Relaxed structures: Na2TlBiI6

In Na2TlBiI6, a fraction x of the I atoms was replaced by Br. Every composition used one cell of 10 atoms with 6 of these sites, and the atoms and the lattice relaxed.

Na2TlBiI4Br2 (P1), relaxed in PBEsol:
10
Lattice="3.8898 2.1536 7.1748 -3.8968 2.3016 7.1317 0.1248 -4.6209 7.2051" pbc="T T T"
Bi 0.118 -0.062 7.006
Br 1.019 -2.125 8.749
I -2.294 0.154 8.885
I 1.48 1.847 8.953
Na -0.055 0.072 11.179
I -1.186 -2.596 12.395
I 2.773 -0.206 12.547
Br -1.289 2.336 12.646
Na -3.639 -2.267 14.34
Tl -0.154 -0.242 17.456

Na2TlBiI3Br3 (P1), relaxed in PBEsol:
10
Lattice="3.859 2.2444 7.1498 -3.8474 2.3376 7.1131 0.0864 -4.4644 7.094" pbc="T T T"
Bi 0.09 0.099 6.936
Br 0.963 -1.979 8.677
I -2.287 0.296 8.845
I 1.489 1.967 8.87
Na -0.124 0.027 11.147
Br -1.23 -2.387 12.381
I 2.754 0.053 12.399
Br -1.248 2.417 12.589
Na -3.57 -2.047 14.12
Tl -0.144 -0.028 17.347

Na2TlBiIBr5 (P1), relaxed in PBEsol:
10
Lattice="3.7528 2.2093 6.9034 -3.913 2.2118 6.9899 -0.0782 -4.2882 6.9048" pbc="T T T"
Bi -0.053 0.025 6.731
Na -3.787 2.174 6.925
Br 0.773 -2.01 8.526
Br -2.252 0.27 8.535
I 1.344 1.903 8.657
Na -0.189 0.04 10.815
Br -1.505 -2.23 12.084
Br 2.465 0.044 12.184
Br -1.517 2.344 12.158
Tl -0.297 0.268 16.884

Na2TlBiBr6 (R3), relaxed in PBEsol:
{"group": "R3", "cell": {"a": 7.522, "c": 20.47}, "sites": [["Bi", "3a", 0, 0, 0.3236], ["Br", "9b", 0.0033, 0.3494, 0.584], ["Br", "9b", 0.0657, 0.7093, 0.079], ["Na", "3a", 0, 0, 0.0019], ["Na", "3a", 0, 0, 0.5171], ["Tl", "3a", 0, 0, 0.8089]]}
